Relaxed structures: GeSe2

In GeSe2, one Ge atom in 16 was replaced by Te or Pt. All runs used one cell of 48 atoms, in which the atoms and the lattice relaxed.

GeSe2 (I-42d), relaxed in r2SCAN+D3(BJ)-ATM (our DFT code):
{"group": "I-42d", "cell": {"a": 5.834, "c": 9.61}, "sites": [["Ge", "4a", 0, 0, 0], ["Se", "8d", 0.2444, 0.25, 0.125]]}

GeSe2 (I-42d), relaxed in B1WC (VASP):
{"group": "I-42d", "cell": {"a": 5.801, "c": 9.49}, "sites": [["Ge", "4a", 0, 0, 0], ["Se", "8d", 0.2466, 0.25, 0.125]]}

Te substituting for Ge in GeSe2 (I-42d), 1 in 16, relaxed in HSE06 (our DFT code):
{"group": "C2", "cell": {"a": 17.091, "b": 18.657, "c": 12.09, "beta": 133.57}, "sites": [["Ge", "2a", 0, 0.877, 0], ["Ge", "2b", 0, 0.3703, 0.5], ["Ge", "2b", 0, 0.878, 0.5], ["Ge", "4c", 0.0007, 0.0046, 0.751], ["Ge", "4c", 0.0008, 0.4947, 0.2481], ["Ge", "4c", 0.2316, 0.7506, 0.7182], ["Ge", "4c", 0.2425, 0.6213, 0.4911], ["Ge", "4c", 0.2462, 0.7503, 0.2446], ["Ge", "4c", 0.2482, 0.6275, 0.9936], ["Se", "4c", 0.1098, 0.4268, 0.9836], ["Se", "4c", 0.1108, 0.944, 0.4849], ["Se", "4c", 0.1121, 0.9409, 0.985], ["Se", "4c", 0.1122, 0.4356, 0.4867], ["Se", "4c", 0.1145, 0.8109, 0.7282], ["Se", "4c", 0.1216, 0.6772, 0.4971], ["Se", "4c", 0.123, 0.3101, 0.7379], ["Se", "4c", 0.1231, 0.8151, 0.2363], ["Se", "4c", 0.1258, 0.5563, 0.2571], ["Se", "4c", 0.1262, 0.0708, 0.7656], ["Se", "4c", 0.1294, 0.556, 0.769], ["Se", "4c", 0.13, 0.0643, 0.2666], ["Se", "4c", 0.1341, 0.6911, 0.0052], ["Se", "4c", 0.1455, 0.1855, 0.5236], ["Se", "4c", 0.1475, 0.1897, 0.0403], ["Se", "4c", 0.1728, 0.326, 0.3069], ["Te", "2a", 0, 0.342, 0]]}

Te substituting for Ge in GeSe2 (I-42d), 1 in 16, relaxed in PBEsol (our DFT code):
{"group": "C2", "cell": {"a": 16.486, "b": 18.725, "c": 11.702, "beta": 133.6}, "sites": [["Ge", "2a", 0, 0.8767, 0], ["Ge", "2b", 0, 0.3704, 0.5], ["Ge", "2b", 0, 0.8775, 0.5], ["Ge", "4c", 0.0019, 0.4946, 0.7557], ["Ge", "4c", 0.0029, 0.0042, 0.7535], ["Ge", "4c", 0.2326, 0.7503, 0.7165], ["Ge", "4c", 0.2421, 0.62, 0.4901], ["Ge", "4c", 0.2457, 0.7502, 0.2447], ["Ge", "4c", 0.2484, 0.6293, 0.9939], ["Se", "4c", 0.113, 0.6763, 0.4891], ["Se", "4c", 0.1163, 0.8108, 0.7371], ["Se", "4c", 0.1185, 0.9432, 0.4906], ["Se", "4c", 0.1199, 0.4364, 0.4935], ["Se", "4c", 0.1204, 0.4268, 0.9944], ["Se", "4c", 0.1225, 0.9407, 0.9962], ["Se", "4c", 0.1231, 0.3102, 0.7465], ["Se", "4c", 0.1237, 0.816, 0.247], ["Se", "4c", 0.1242, 0.6929, 0.9944], ["Se", "4c", 0.1254, 0.5557, 0.2472], ["Se", "4c", 0.127, 0.0717, 0.7573], ["Se", "4c", 0.13, 0.558, 0.7606], ["Se", "4c", 0.1304, 0.0633, 0.2583], ["Se", "4c", 0.1368, 0.1911, 0.0313], ["Se", "4c", 0.1372, 0.1841, 0.5168], ["Se", "4c", 0.172, 0.3245, 0.3196], ["Te", "2a", 0, 0.3406, 0]]}

Te substituting for Ge in GeSe2 (I-42d), 1 in 16, relaxed in r2SCAN (our DFT code):
{"group": "C2", "cell": {"a": 16.931, "b": 18.709, "c": 12.0, "beta": 133.63}, "sites": [["Ge", "2a", 0, 0.3782, 0], ["Ge", "2a", 0, 0.8708, 0], ["Ge", "2b", 0, 0.3767, 0.5], ["Ge", "4c", 0.0002, 0.9957, 0.2522], ["Ge", "4c", 0.0015, 0.5045, 0.2521], ["Ge", "4c", 0.2325, 0.2506, 0.2183], ["Ge", "4c", 0.2429, 0.1213, 0.9914], ["Ge", "4c", 0.2463, 0.2502, 0.7449], ["Ge", "4c", 0.2482, 0.1282, 0.4935], ["Se", "4c", 0.1126, 0.4442, 0.9862], ["Se", "4c", 0.1137, 0.9289, 0.4866], ["Se", "4c", 0.1142, 0.9363, 0.9887], ["Se", "4c", 0.1149, 0.4405, 0.4881], ["Se", "4c", 0.1159, 0.3117, 0.231], ["Se", "4c", 0.1197, 0.1772, 0.9953], ["Se", "4c", 0.1229, 0.8104, 0.2399], ["Se", "4c", 0.1232, 0.3152, 0.7392], ["Se", "4c", 0.1254, 0.0569, 0.7547], ["Se", "4c", 0.1273, 0.5704, 0.2645], ["Se", "4c", 0.1295, 0.0576, 0.2656], ["Se", "4c", 0.1296, 0.5644, 0.7639], ["Se", "4c", 0.1314, 0.1914, 0.5027], ["Se", "4c", 0.1427, 0.6852, 0.0214], ["Se", "4c", 0.1441, 0.6906, 0.5365], ["Se", "4c", 0.1717, 0.8238, 0.8114], ["Te", "2b", 0, 0.8439, 0.5]]}

Te substituting for Ge in GeSe2 (I-42d), 1 in 16, relaxed in r2SCAN+D3(BJ)-ATM (our DFT code):
{"group": "C2", "cell": {"a": 16.602, "b": 18.79, "c": 11.784, "beta": 133.66}, "sites": [["Ge", "2a", 0, 0.3784, 0], ["Ge", "2a", 0, 0.871, 0], ["Ge", "2b", 0, 0.3762, 0.5], ["Ge", "4c", 0.0007, 0.9959, 0.253], ["Ge", "4c", 0.0026, 0.5042, 0.2534], ["Ge", "4c", 0.233, 0.2504, 0.2183], ["Ge", "4c", 0.2433, 0.1211, 0.9918], ["Ge", "4c", 0.2464, 0.25, 0.7455], ["Ge", "4c", 0.2479, 0.1286, 0.4934], ["Se", "4c", 0.1157, 0.4446, 0.9892], ["Se", "4c", 0.1165, 0.177, 0.9926], ["Se", "4c", 0.1166, 0.3121, 0.2348], ["Se", "4c", 0.1177, 0.9369, 0.9923], ["Se", "4c", 0.1178, 0.9293, 0.4911], ["Se", "4c", 0.1192, 0.4399, 0.4925], ["Se", "4c", 0.1227, 0.8103, 0.2433], ["Se", "4c", 0.1236, 0.3152, 0.7436], ["Se", "4c", 0.1253, 0.0572, 0.7509], ["Se", "4c", 0.1273, 0.1915, 0.4992], ["Se", "4c", 0.1284, 0.5699, 0.2618], ["Se", "4c", 0.1289, 0.5643, 0.7594], ["Se", "4c", 0.1297, 0.0581, 0.262], ["Se", "4c", 0.1385, 0.6849, 0.0174], ["Se", "4c", 0.1398, 0.6913, 0.5314], ["Se", "4c", 0.1715, 0.8227, 0.8163], ["Te", "2b", 0, 0.8442, 0.5]]}

Te substituting for Ge in GeSe2 (I-42d), 1 in 16, relaxed in B1WC (VASP):
{"group": "C2", "cell": {"a": 16.53, "b": 18.472, "c": 11.717, "beta": 133.57}, "sites": [["Ge", "2a", 0, 0.8769, 0], ["Ge", "2b", 0, 0.3704, 0.5], ["Ge", "2b", 0, 0.8781, 0.5], ["Ge", "4c", 0.0002, 0.4941, 0.7545], ["Ge", "4c", 0.0028, 0.0047, 0.7533], ["Ge", "4c", 0.232, 0.7504, 0.717], ["Ge", "4c", 0.2425, 0.6204, 0.4909], ["Ge", "4c", 0.2459, 0.7503, 0.245], ["Ge", "4c", 0.2474, 0.6287, 0.9934], ["Se", "4c", 0.1149, 0.6761, 0.4914], ["Se", "4c", 0.1156, 0.8112, 0.7351], ["Se", "4c", 0.1165, 0.9444, 0.4896], ["Se", "4c", 0.1171, 0.4259, 0.9917], ["Se", "4c", 0.1187, 0.4363, 0.4929], ["Se", "4c", 0.1203, 0.9407, 0.9936], ["Se", "4c", 0.123, 0.3102, 0.7447], ["Se", "4c", 0.1235, 0.8159, 0.2448], ["Se", "4c", 0.126, 0.6924, 0.9973], ["Se", "4c", 0.1262, 0.5559, 0.2498], ["Se", "4c", 0.1277, 0.0714, 0.7596], ["Se", "4c", 0.1294, 0.064, 0.259], ["Se", "4c", 0.1295, 0.5567, 0.763], ["Se", "4c", 0.1388, 0.1848, 0.5175], ["Se", "4c", 0.1399, 0.1909, 0.0329], ["Se", "4c", 0.1725, 0.3251, 0.3164], ["Te", "2a", 0, 0.3393, 0]]}

Pt substituting for Ge in GeSe2 (I-42d), 1 in 16, spin-polarized, relaxed in HSE06 (our DFT code):
{"group": "I-4", "cell": {"a": 12.138, "c": 18.656}, "sites": [["Ge", "2b", 0, 0, 0.5], ["Ge", "4f", 0, 0.5, 0.0036], ["Ge", "8g", 0.0022, 0.7516, 0.373], ["Ge", "8g", 0.0039, 0.255, 0.8795], ["Ge", "8g", 0.2441, 0.7497, 0.7513], ["Pt", "2a", 0, 0, 0], ["Se", "8g", 0.1132, 0.1258, 0.437], ["Se", "8g", 0.1158, 0.6208, 0.9389], ["Se", "8g", 0.1162, 0.6231, 0.4333], ["Se", "8g", 0.117, 0.1412, 0.9524], ["Se", "8g", 0.1193, 0.8626, 0.8164], ["Se", "8g", 0.1242, 0.3602, 0.3093], ["Se", "8g", 0.1264, 0.3694, 0.8137], ["Se", "8g", 0.1288, 0.8662, 0.3118]]}

Pt substituting for Ge in GeSe2 (I-42d), 1 in 16, spin-polarized, relaxed in PBEsol (our DFT code):
{"group": "I-4", "cell": {"a": 11.65, "c": 18.847}, "sites": [["Ge", "2b", 0, 0, 0.5], ["Ge", "4f", 0, 0.5, 0.0034], ["Ge", "8g", 0.0018, 0.7513, 0.3729], ["Ge", "8g", 0.0071, 0.254, 0.88], ["Ge", "8g", 0.2425, 0.7498, 0.7523], ["Pt", "2a", 0, 0, 0], ["Se", "8g", 0.1185, 0.8732, 0.8178], ["Se", "8g", 0.1197, 0.6254, 0.6876], ["Se", "8g", 0.122, 0.3752, 0.5613], ["Se", "8g", 0.1222, 0.3734, 0.067], ["Se", "8g", 0.1234, 0.126, 0.4371], ["Se", "8g", 0.1238, 0.1288, 0.6879], ["Se", "8g", 0.126, 0.3697, 0.3092], ["Se", "8g", 0.1292, 0.1423, 0.9541]]}

Pt substituting for Ge in GeSe2 (I-42d), 1 in 16, spin-polarized, relaxed in r2SCAN (our DFT code):
{"group": "I-4", "cell": {"a": 12.011, "c": 18.731}, "sites": [["Ge", "2b", 0, 0, 0.5], ["Ge", "4f", 0, 0.5, 0.0031], ["Ge", "8g", 0.0015, 0.7515, 0.3732], ["Ge", "8g", 0.0049, 0.2541, 0.879], ["Ge", "8g", 0.2441, 0.7499, 0.7518], ["Pt", "2a", 0, 0, 0], ["Se", "8g", 0.1163, 0.1255, 0.4371], ["Se", "8g", 0.1177, 0.6217, 0.9386], ["Se", "8g", 0.1184, 0.6234, 0.4337], ["Se", "8g", 0.1195, 0.866, 0.8167], ["Se", "8g", 0.121, 0.1403, 0.951], ["Se", "8g", 0.1252, 0.3631, 0.3097], ["Se", "8g", 0.126, 0.3719, 0.8127], ["Se", "8g", 0.1283, 0.8686, 0.312]]}

Pt substituting for Ge in GeSe2 (I-42d), 1 in 16, spin-polarized, relaxed in r2SCAN+D3(BJ)-ATM (our DFT code):
{"group": "I-4", "cell": {"a": 11.765, "c": 18.853}, "sites": [["Ge", "2b", 0, 0, 0.5], ["Ge", "4f", 0, 0.5, 0.0027], ["Ge", "8g", 0.0009, 0.7513, 0.3734], ["Ge", "8g", 0.0057, 0.2536, 0.8787], ["Ge", "8g", 0.2441, 0.7502, 0.7521], ["Pt", "2a", 0, 0, 0], ["Se", "8g", 0.1196, 0.8705, 0.8169], ["Se", "8g", 0.1206, 0.1255, 0.4373], ["Se", "8g", 0.1211, 0.6223, 0.9383], ["Se", "8g", 0.122, 0.6232, 0.4339], ["Se", "8g", 0.1243, 0.6257, 0.688], ["Se", "8g", 0.126, 0.1396, 0.9502], ["Se", "8g", 0.126, 0.3673, 0.3101], ["Se", "8g", 0.1278, 0.1279, 0.6878]]}

Pt substituting for Ge in GeSe2 (I-42d), 1 in 16, spin-polarized, relaxed in B1WC (VASP):
{"group": "I-4", "cell": {"a": 11.725, "c": 18.542}, "sites": [["Ge", "2b", 0, 0, 0.5], ["Ge", "4f", 0, 0.5, 0.0036], ["Ge", "8g", 0.0016, 0.7516, 0.3729], ["Ge", "8g", 0.006, 0.2544, 0.88], ["Ge", "8g", 0.243, 0.7496, 0.7522], ["Pt", "2a", 0, 0, 0], ["Se", "8g", 0.1187, 0.8703, 0.8176], ["Se", "8g", 0.1209, 0.1258, 0.4371], ["Se", "8g", 0.1213, 0.3776, 0.5613], ["Se", "8g", 0.1228, 0.3765, 0.067], ["Se", "8g", 0.1229, 0.6256, 0.6873], ["Se", "8g", 0.1254, 0.367, 0.309], ["Se", "8g", 0.126, 0.1424, 0.9538], ["Se", "8g", 0.1263, 0.1288, 0.6879]]}
